Relaxed structures: ZrO2

The outermost plane of Zr on both faces of a (010) film of ZrO2 was replaced by Sn, Hf or W. The film has 18 atoms in its cell. They relaxed, at the in-plane lattice that an earlier step gave it.

A (010) film of ZrO2, about 8 Å thick, relaxed in PBE (VASP):
18
Lattice="5.3606 0.0005 0 -0.8673 5.1017 0 0 0 20.4101" pbc="T T F"
O 1.739 0.575 6.821
Zr 3.486 1.457 6.771
O -0.437 2.719 7.538
O 2.392 2.776 7.775
O 4.426 0.236 7.94
Zr 0.882 1.437 8.543
Zr 3.687 3.646 9.2
O 0.119 4.753 9.674
O 2.224 2.248 10.196
O 4.904 2.249 10.214
O 2.8 4.754 10.736
Zr 1.007 3.646 11.21
Zr 3.562 1.437 11.867
O 1.745 0.236 12.47
O -0.288 2.776 12.635
O 2.243 2.72 12.872
O 4.419 0.575 13.589
Zr 0.806 1.457 13.639

A (010) film of ZrO2, about 8 Å thick, with Sn for the outermost Zr, relaxed in PBE (VASP):
18
Lattice="5.3606 0.0005 0 -0.8673 5.1017 0 0 0 19.8238" pbc="T T F"
O 1.748 0.542 6.407
Sn 3.437 1.474 6.544
O -0.44 2.693 7.059
O 4.553 0.202 7.635
O 2.305 2.822 7.595
Zr 0.853 1.431 8.251
Zr 3.659 3.68 8.908
O 0.171 4.752 9.345
O 4.913 2.253 9.793
O 2.232 2.252 10.031
O 2.851 4.753 10.479
Zr 0.979 3.68 10.915
Zr 3.534 1.431 11.573
O 1.872 0.201 12.189
O -0.376 2.821 12.228
O 2.24 2.694 12.765
Sn 0.757 1.474 13.279
O 4.428 0.542 13.417

A (010) film of ZrO2, about 8 Å thick, with Hf for the outermost Zr, relaxed in PBE (VASP):
18
Lattice="5.3606 0.0005 0 -0.8673 5.1017 0 0 0 19.8238" pbc="T T F"
O 1.735 0.584 6.517
Hf 3.485 1.463 6.505
O -0.43 2.714 7.218
O 2.408 2.767 7.494
O 4.398 0.248 7.673
Zr 0.881 1.431 8.236
Zr 3.689 3.647 8.917
O 0.128 4.746 9.364
O 2.225 2.249 9.909
O 4.905 2.249 9.914
O 2.808 4.746 10.459
Zr 1.009 3.647 10.907
Zr 3.562 1.431 11.588
O 1.717 0.247 12.151
O -0.272 2.767 12.33
O 2.25 2.715 12.606
O 4.415 0.584 13.307
Hf 0.804 1.463 13.318

A (010) film of ZrO2, about 8 Å thick, with W for the outermost Zr, relaxed in PBE (VASP):
18
Lattice="5.3606 0.0005 0 -0.8673 5.1017 0 0 0 19.8238" pbc="T T F"
O 1.929 0.421 6.74
W 3.438 1.427 6.774
O 2.323 2.9 7.269
O 4.653 0.145 7.401
O 4.861 2.65 7.363
Zr 0.934 1.436 8.3
Zr 3.612 3.68 8.861
O -0.029 4.841 9.503
O 2.157 2.35 9.847
O 4.837 2.35 9.976
O 2.651 4.842 10.321
Zr 0.932 3.68 10.963
Zr 3.614 1.436 11.524
O 1.973 0.145 12.423
O 2.181 2.649 12.46
O -0.357 2.9 12.555
W 0.757 1.427 13.049
O 4.609 0.421 13.084
